Computed properties of LuNbN2F2 (P-4m2)

LuNbN2F2 was derived from YTaN2F2 (P-4m2; itself made from ZrO2 by substitution) by replacing Y by Lu, then replacing Ta by Nb.

Method
The geometry is from PBE (Quantum ESPRESSO, 80 Ry cutoff) under symmetry constraints. Values from the machine-learned potential PET-MAD-S 1.6 follow a separate relaxation.

Computing times, on virtual CPUs of a shared server
Method | k-points | One run
PBE (Quantum ESPRESSO) | 7×7×5 | 2.2 min on 2 CPUs
revTPSS (VASP) | 7×7×5 | not given
PET-MAD-S 1.6 | n/a | under 1 s on 1 CPU
One run is the wall time to compute the 6-atom cell from scratch, at fixed geometry with those k-points, plus any analysis of its bands, orbitals and charges, which differs between methods.

A machine-learned potential finds that this structure, once disturbed, distorts and gains at least 105 meV per atom. PBE (Quantum ESPRESSO): With a pseudopotential that has Lu's f shell in the core, Lu's bonds to O and F come out up to 2% shorter than in all-electron runs with the same functional, and volumes up to 6% smaller.

Properties
Property | PBE | PET-MAD-S 1.6
Band gap (eV) | 1.90 | n/a
Formation energy (eV/atom) | −2.224 | −2.433
Volume per atom (Å³) | 12.11 | 11.88

In PBE the gap is indirect; the valence edge is mainly N p; the conduction edge is mainly Nb d.

Stability
At 0 K, PET-MAD-S 1.6 finds it unstable against strain.

Structure
Tetragonal, P-4m2 (No. 115), with a = 3.629 Å, c = 5.518 Å
N 2g (1/2, 0, 0.171)
F 2g (0, 1/2, 0.322)
Lu 1c (1/2, 1/2, 1/2)
Nb 1a (0, 0, 0)

Lu has 4 F at 2.06 and 4 N at 2.57 Å; Nb has 4 N at 2.04 Å.